Trigonal Ba2SBr2 from first principles

Ba2SBr2 was built from Pb2SeBr2 (R-3m) by replacing Se by S, then replacing Pb by Ba.

r2SCAN+rVV10: meta-GGA DFT (VASP), gave the structure
G0W0@HSE06: many-body GW (VASP), at the r2SCAN+rVV10 geometry
rev-vdW-DF2: plane-wave DFT (VASP), relaxed for itself

Computing times, on virtual CPUs of a shared Intel Xeon server
Method | k-points | One run
r2SCAN+rVV10 (VASP) | 7×7×7 | not given
rev-vdW-DF2 (VASP) | 7×7×7 | not given
TASK (GPAW) | 7×7×7 | 17 min on 2 CPUs
HSE06 (VASP) | 4×4×4 | not given
DD-RSH-CAM (VASP) | 4×4×4 | not given
G0W0@HSE06 (VASP) | 4×4×4 | not given
evGW0@r2SCAN (VASP) | 4×4×4 | not given
One run is the wall time to compute the 5-atom cell from scratch, at fixed geometry with those k-points, plus any analysis of its bands, orbitals and charges, which differs between methods. One run of DD-RSH-CAM (VASP) leaves out the run for its permittivity.

The G0W0@HSE06 gap is rough, as its basis and k-mesh aren't fully converged. The formation energy's elemental references include the Br2 molecule and the S8 molecule.

Property | r2SCAN+rVV10 | G0W0@HSE06 | rev-vdW-DF2
Band gap (eV) | 3.59 | 5.38 | 3.15
Formation energy (eV/atom) | −2.544 | n/a | −2.347
Volume per atom (Å³) | 37.54 | n/a | 37.39
Bulk modulus (GPa) | 19 | n/a | 18
Harmonic-mean electron mass (m_e) | 0.745 | n/a | 0.763
Harmonic-mean hole mass (m_e) | 1.22 | n/a | 1.11

In r2SCAN+rVV10 the gap is indirect; the valence edge is mainly S p and Br p; the conduction edge is mainly Ba d. The self-consistent evGW0@r2SCAN in the program VASP gives a band gap of 5.41 eV. BEEF-vdW in the program VASP disagrees on the harmonic-mean hole mass, giving 1.79 m_e. Local-orbital LDA in the program SIESTA disagrees on the volume per atom, giving 33.87 Å³.

At 0 K, rev-vdW-DF2 finds no imaginary vibration at the zone centre.

The crystal is trigonal (R-3m). Its primitive cell in fractional coordinates:
a, b, c = 4.699, 4.699, 10.185 Å; α, β, γ = 103.34°, 103.34°, 60°
S 0 0 0
Br 0.7836 0.7836 0.3508
Br 0.2164 0.2164 0.6492
Ba 0.6061 0.6061 0.8183
Ba 0.3939 0.3939 0.1817

Ba has 3 Br at 3.18 and 3 S at 3.25 Å.